Relaxed structures: MgZn3O4

In MgZn3O4, one Zn atom in 12 (site 2 of 3) was replaced by Fe or In. All runs used one cell of 32 atoms, in which the atoms and the lattice relaxed.

Fe substituting for Zn (site 2 of 3) in MgZn3O4 (P3m1), 1 in 12, spin-polarized, relaxed in PBEsol (VASP):
{"group": "P3m1", "cell": {"a": 6.509, "c": 10.379}, "sites": [["Fe", "1a", 0, 0, 0.0021], ["Mg", "1c", "2/3", "1/3", 0.2539], ["Mg", "3d", 0.1668, 0.3337, 0.2542], ["O", "1a", 0, 0, 0.3068], ["O", "1a", 0, 0, 0.8137], ["O", "1c", "2/3", "1/3", 0.0624], ["O", "1c", "2/3", "1/3", 0.5575], ["O", "3d", 0, 0.5, 0.8094], ["O", "3d", 0.0003, 0.5002, 0.3074], ["O", "3d", 0.165, 0.33, 0.0612], ["O", "3d", 0.1664, 0.3328, 0.5582], ["Zn", "1a", 0, 0, 0.4985], ["Zn", "1c", "2/3", "1/3", 0.7487], ["Zn", "3d", 0, 0.5, 0.499], ["Zn", "3d", 0.1671, 0.3342, 0.749], ["Zn", "3d", 0.5009, 0.0018, 0.9995]]}

In substituting for Zn (site 2 of 3) in MgZn3O4 (P3m1), 1 in 12, relaxed in PBEsol (VASP):
{"group": "P3m1", "cell": {"a": 6.556, "c": 10.46}, "sites": [["In", "1a", 0, 0, 0.998], ["Mg", "1c", "2/3", "1/3", 0.2531], ["Mg", "3d", 0.1683, 0.3365, 0.2601], ["O", "1a", 0, 0, 0.3065], ["O", "1a", 0, 0, 0.7972], ["O", "1c", "2/3", "1/3", 0.0617], ["O", "1c", "2/3", "1/3", 0.5603], ["O", "3d", 0.001, 0.5005, 0.8091], ["O", "3d", 0.167, 0.334, 0.5545], ["O", "3d", 0.1731, 0.3461, 0.0678], ["O", "3d", 0.5012, 0.0025, 0.3099], ["Zn", "1a", 0, 0, 0.499], ["Zn", "1c", "2/3", "1/3", 0.7506], ["Zn", "3d", 0.1703, 0.3405, 0.7439], ["Zn", "3d", 0.5012, 0.0025, 0.9988], ["Zn", "3d", 0.5017, 0.0034, 0.4995]]}
